Relaxed structures: LuVAs2Cl2

Sheets with different numbers of (100) layers were taken from layered LuVAs2Cl2, stacked as in the bulk. Indices refer to the conventional cell of the ordered crystal (Pm). Each sheet stands free in vacuum, and its atoms and in-plane lattice relaxed.

A sheet of LuVAs2Cl2 (Pm), 1 layer, relaxed in PBE+D3(BJ) (GPAW):
6
Lattice="3.5238 0 0 0 6.3143 0 0 0 16.4196" pbc="T T F"
Cl 1.762 0.88 6.345
Cl 0 3.983 6.871
Lu 0 0.055 8.047
V 1.762 3.39 8.654
As 0 2.228 9.807
As 1.762 5.249 9.966

A sheet of LuVAs2Cl2 (Pm), 2 layers, relaxed in PBE+D3(BJ) (GPAW):
12
Lattice="3.5274 0 0 0 6.3231 0 0 0 22.5682" pbc="T T F"
Cl 1.764 0.85 6.323
Cl 0 3.945 6.81
Lu 0 6.319 8.014
V 1.764 3.332 8.584
As 0 2.19 9.744
As 1.764 5.184 9.906
Cl 1.764 1.213 12.644
Cl 0 4.229 13.031
Lu 0 0.247 14.268
V 1.764 3.573 14.815
As 0 2.449 15.989
As 1.764 5.431 16.142
